Relaxed structures: SiO2

In SiO2, one Si atom in 16 was replaced by Mg, Cd or Pb. All runs used one cell of 48 atoms, in which the atoms and the lattice relaxed.

Mg substituting for Si in SiO2 (I-42d), 1 in 16, spin-polarized, relaxed in r2SCAN:
{"group": "I-4", "cell": {"a": 9.945, "c": 15.007}, "sites": [["Mg", "2d", 0, 0.5, 0.75], ["O", "8g", 0.0206, 0.1303, 0.8159], ["O", "8g", 0.0227, 0.1296, 0.3084], ["O", "8g", 0.0575, 0.6193, 0.3123], ["O", "8g", 0.0671, 0.6214, 0.8359], ["O", "8g", 0.1042, 0.797, 0.9641], ["O", "8g", 0.1071, 0.2891, 0.4362], ["O", "8g", 0.1413, 0.2957, 0.9267], ["O", "8g", 0.146, 0.7901, 0.4329], ["Si", "2c", 0, 0.5, 0.25], ["Si", "4e", 0, 0, 0.2463], ["Si", "8g", 0.0021, 0.7494, 0.8864], ["Si", "8g", 0.0184, 0.7479, 0.3728], ["Si", "8g", 0.2417, 0.2578, 0.4922]]}

Mg substituting for Si in SiO2 (I-42d), 1 in 16, spin-polarized, relaxed in PBEsol:
{"group": "I-4", "cell": {"a": 10.058, "c": 15.037}, "sites": [["Mg", "2d", 0, 0.5, 0.75], ["O", "8g", 0.0173, 0.1291, 0.8147], ["O", "8g", 0.0203, 0.129, 0.3102], ["O", "8g", 0.0538, 0.6199, 0.3124], ["O", "8g", 0.066, 0.6245, 0.8337], ["O", "8g", 0.1042, 0.7967, 0.9638], ["O", "8g", 0.1085, 0.2875, 0.4369], ["O", "8g", 0.1404, 0.2913, 0.925], ["O", "8g", 0.145, 0.7853, 0.434], ["Si", "2c", 0, 0.5, 0.25], ["Si", "4e", 0, 0, 0.2482], ["Si", "8g", 0.0034, 0.7506, 0.8851], ["Si", "8g", 0.0173, 0.7472, 0.3739], ["Si", "8g", 0.2416, 0.7436, 0.008]]}

Mg substituting for Si in SiO2 (I-42d), 1 in 16, spin-polarized, relaxed in r2SCAN+rVV10:
{"group": "I-4", "cell": {"a": 9.753, "c": 15.0}, "sites": [["Mg", "2d", 0, 0.5, 0.75], ["O", "8g", 0.0336, 0.1312, 0.8154], ["O", "8g", 0.0354, 0.1298, 0.3084], ["O", "8g", 0.0636, 0.6196, 0.3121], ["O", "8g", 0.0719, 0.6192, 0.8372], ["O", "8g", 0.1074, 0.8057, 0.9602], ["O", "8g", 0.1088, 0.2983, 0.4364], ["O", "8g", 0.1401, 0.3044, 0.9302], ["O", "8g", 0.1431, 0.8004, 0.4324], ["Si", "2c", 0, 0.5, 0.25], ["Si", "4e", 0, 0, 0.2463], ["Si", "8g", 0.001, 0.749, 0.8862], ["Si", "8g", 0.0159, 0.7483, 0.3726], ["Si", "8g", 0.2417, 0.2565, 0.4942]]}

Cd substituting for Si in SiO2 (I-42d), 1 in 16, spin-polarized, relaxed in r2SCAN:
{"group": "I-4", "cell": {"a": 10.012, "c": 14.677}, "sites": [["Cd", "2d", 0, 0.5, 0.75], ["O", "8g", 0.0357, 0.1245, 0.8119], ["O", "8g", 0.037, 0.1246, 0.3168], ["O", "8g", 0.0372, 0.6248, 0.3142], ["O", "8g", 0.1019, 0.303, 0.9306], ["O", "8g", 0.1034, 0.6474, 0.8199], ["O", "8g", 0.1112, 0.7763, 0.4497], ["O", "8g", 0.137, 0.8203, 0.9452], ["O", "8g", 0.1451, 0.2899, 0.4318], ["Si", "2c", 0, 0.5, 0.25], ["Si", "4e", 0, 0, 0.2532], ["Si", "8g", 0.0083, 0.2536, 0.3787], ["Si", "8g", 0.0246, 0.7605, 0.8768], ["Si", "8g", 0.2296, 0.2608, 0.9918]]}

Cd substituting for Si in SiO2 (I-42d), 1 in 16, spin-polarized, relaxed in PBEsol:
{"group": "I-4", "cell": {"a": 10.09, "c": 14.748}, "sites": [["Cd", "2d", 0, 0.5, 0.75], ["O", "8g", 0.0336, 0.1246, 0.8113], ["O", "8g", 0.035, 0.1247, 0.3173], ["O", "8g", 0.036, 0.6247, 0.314], ["O", "8g", 0.1006, 0.6471, 0.8189], ["O", "8g", 0.1035, 0.301, 0.9302], ["O", "8g", 0.1123, 0.7748, 0.4493], ["O", "8g", 0.1353, 0.819, 0.9459], ["O", "8g", 0.1437, 0.289, 0.4323], ["Si", "2c", 0, 0.5, 0.25], ["Si", "4e", 0, 0, 0.2538], ["Si", "8g", 0.0075, 0.2538, 0.3789], ["Si", "8g", 0.024, 0.7598, 0.8767], ["Si", "8g", 0.2302, 0.2596, 0.992]]}

Cd substituting for Si in SiO2 (I-42d), 1 in 16, spin-polarized, relaxed in r2SCAN+rVV10:
{"group": "I-4", "cell": {"a": 9.85, "c": 14.603}, "sites": [["Cd", "2d", 0, 0.5, 0.75], ["O", "8g", 0.0435, 0.1245, 0.8115], ["O", "8g", 0.0444, 0.6249, 0.3144], ["O", "8g", 0.046, 0.1244, 0.3174], ["O", "8g", 0.1005, 0.3086, 0.9308], ["O", "8g", 0.1084, 0.6494, 0.8179], ["O", "8g", 0.1108, 0.7828, 0.4505], ["O", "8g", 0.1376, 0.8269, 0.9436], ["O", "8g", 0.1463, 0.2984, 0.4322], ["Si", "2c", 0, 0.5, 0.25], ["Si", "4e", 0, 0, 0.2538], ["Si", "8g", 0.009, 0.2541, 0.3792], ["Si", "8g", 0.0247, 0.7611, 0.8759], ["Si", "8g", 0.2287, 0.2603, 0.992]]}

Pb substituting for Si in SiO2 (I-42d), 1 in 16, relaxed in r2SCAN:
{"group": "I-4", "cell": {"a": 9.962, "c": 14.743}, "sites": [["O", "8g", 0.0349, 0.1264, 0.8132], ["O", "8g", 0.0363, 0.1258, 0.3139], ["O", "8g", 0.044, 0.6236, 0.3138], ["O", "8g", 0.0987, 0.6406, 0.825], ["O", "8g", 0.1103, 0.3054, 0.9296], ["O", "8g", 0.1182, 0.7822, 0.4458], ["O", "8g", 0.1299, 0.8177, 0.9499], ["O", "8g", 0.1377, 0.2913, 0.4319], ["Pb", "2d", 0, 0.5, 0.75], ["Si", "2c", 0, 0.5, 0.25], ["Si", "4e", 0, 0, 0.2506], ["Si", "8g", 0.0027, 0.2529, 0.3769], ["Si", "8g", 0.0204, 0.758, 0.8798], ["Si", "8g", 0.2355, 0.2572, 0.9918]]}

Pb substituting for Si in SiO2 (I-42d), 1 in 16, relaxed in PBEsol:
{"group": "I-4", "cell": {"a": 10.033, "c": 14.785}, "sites": [["O", "8g", 0.0346, 0.1263, 0.8132], ["O", "8g", 0.0358, 0.1256, 0.3139], ["O", "8g", 0.0424, 0.6239, 0.3138], ["O", "8g", 0.098, 0.6402, 0.8251], ["O", "8g", 0.1104, 0.3046, 0.9299], ["O", "8g", 0.118, 0.7815, 0.4457], ["O", "8g", 0.1301, 0.817, 0.9495], ["O", "8g", 0.1378, 0.2902, 0.4321], ["Pb", "2d", 0, 0.5, 0.75], ["Si", "2c", 0, 0.5, 0.25], ["Si", "4e", 0, 0, 0.2505], ["Si", "8g", 0.0031, 0.2527, 0.3769], ["Si", "8g", 0.02, 0.7577, 0.8796], ["Si", "8g", 0.2356, 0.2573, 0.9921]]}

Pb substituting for Si in SiO2 (I-42d), 1 in 16, relaxed in r2SCAN+rVV10:
{"group": "I-4", "cell": {"a": 9.801, "c": 14.699}, "sites": [["O", "8g", 0.0425, 0.1264, 0.8131], ["O", "8g", 0.0446, 0.1257, 0.3142], ["O", "8g", 0.0507, 0.6237, 0.3139], ["O", "8g", 0.1035, 0.642, 0.8241], ["O", "8g", 0.1094, 0.3109, 0.9302], ["O", "8g", 0.1179, 0.7887, 0.4462], ["O", "8g", 0.1304, 0.824, 0.9488], ["O", "8g", 0.1384, 0.299, 0.4322], ["Pb", "2d", 0, 0.5, 0.75], ["Si", "2c", 0, 0.5, 0.25], ["Si", "4e", 0, 0, 0.2509], ["Si", "8g", 0.0032, 0.2532, 0.3772], ["Si", "8g", 0.0203, 0.7586, 0.8794], ["Si", "8g", 0.2351, 0.257, 0.9921]]}
